Relaxed structures: Ta3Nb3Pb2

Biaxial strain was applied to Ta3Nb3Pb2 in the (0001) plane. Positive strain is tensile. Indices refer to the conventional cell of the ordered crystal (R32). On the cubic axes of the simpler crystal in which Nb and Ta aren't told apart, (0001) is of the type {111}. The atoms and the rest of the lattice relaxed, so that the only stress is the imposed one.

Ta3Nb3Pb2 (R32), -1.2% biaxial strain in the (0001) plane, relaxed in PBE (VASP):
{"group": "R32", "cell": {"a": 7.596, "c": 9.322}, "sites": [["Nb", "9d", 0, 0.7478, 0], ["Pb", "6c", 0, 0, 0.246], ["Ta", "9e", 0, 0.2458, 0.5]]}

Ta3Nb3Pb2 (R32), +1.2% biaxial strain in the (0001) plane, relaxed in PBE (VASP):
{"group": "R32", "cell": {"a": 7.781, "c": 8.947}, "sites": [["Nb", "9d", 0, 0.7377, 0], ["Pb", "6c", 0, 0, 0.247], ["Ta", "9e", 0, 0.2585, 0.5]]}

Ta3Nb3Pb2 (R32), +2.4% biaxial strain in the (0001) plane, relaxed in PBE (VASP):
{"group": "R32", "cell": {"a": 7.873, "c": 8.821}, "sites": [["Nb", "9d", 0, 0.7358, 0], ["Pb", "6c", 0, 0, 0.2475], ["Ta", "9e", 0, 0.2612, 0.5]]}

Ta3Nb3Pb2 (R32), +2.4% biaxial strain in the (0001) plane, other dimensions held, relaxed in PBE (VASP):
{"group": "R32", "cell": {"a": 7.873, "c": 9.091}, "sites": [["Nb", "9d", 0, 0.7373, 0], ["Pb", "6c", 0, 0, 0.2467], ["Ta", "9e", 0, 0.2583, 0.5]]}
